MgSc5Ni3Ag3 (Imm2)

MgSc5Ni3Ag3 was derived from MgSc5Cu6 (Immm) by replacing 50% of the Cu by Ni in an ordered pattern, then replacing Cu by Ag.

How was it computed?
Our DFT code relaxed the cell in r2SCAN, with our DFT code's soft PAW datasets, plane waves to 500 eV, Gaussian smearing of 0.1 eV. That geometry also served for the hybrid HSE06 (our DFT code). A copy was also relaxed with PBEsol (our DFT code).

Computing times, on virtual CPUs of a shared AMD EPYC server
Method | k-points | One run
r2SCAN (our DFT code) | 8×8×8 | 2.2 min on 2 CPUs
r2SCAN (VASP) | 8×8×8 | not given
PBEsol (our DFT code) | 8×8×8 | 2.7 min on 1 CPU
r2SCAN (our DFT code, second run) | 8×8×8 | 74 s on 2 CPUs
HSE06 (our DFT code) | 8×8×8 | 1.6 min on 16 CPUs
HSE12s (our DFT code) | 8×8×8 | 2 min on 16 CPUs
One run is the wall time to compute the 12-atom cell from scratch, at fixed geometry with those k-points, plus any analysis of its bands, orbitals and charges, which differs between methods.

The properties listed below are for a state with no moment on Ni. HSE06 tends to make a metal's bands too wide and its moments too large, so a GGA is often nearer to measurement. The density of states is a broadened average over interpolated bands, and can be 20% or more from the value at the Fermi level itself.

Where are the atoms?
The crystal is orthorhombic (Imm2). Its primitive cell in POSCAR format:
MgSc5Ni3Ag3
1.0
-4.6135 0 0
0 6.5525 0
2.3068 -3.2762 -6.9668
Mg Sc Ni Ag
1 5 3 3
Direct
0 0.5032 0
0 0.0031 0
0.6652 0.6621 0.3303
0.3348 0.3318 0.6697
0.3329 0.8318 0.6658
0.6671 0.1659 0.3342
0.5 0.7761 0
0.8228 0.061 0.6456
0.1772 0.4155 0.3544
0.5 0.2523 0
0.1662 0.9148 0.3323
0.8338 0.5824 0.6677

What does the calculation predict?
Formation energy (eV/atom): r2SCAN gives −0.301, PBEsol gives −0.326
Volume per atom (Å³): r2SCAN gives 17.55, PBEsol gives 17.14
Density of states within 0.4 eV of E_F (states/eV per atom): r2SCAN gives 0.65, HSE06 gives 0.52, PBEsol gives 0.69

It has no band gap in r2SCAN. It has none in HSE06 or HSE12s either.

What is known of its stability?
At 0 K, the machine-learned potential PET-OMat-S finds no imaginary vibration in a supercell of 48 atoms.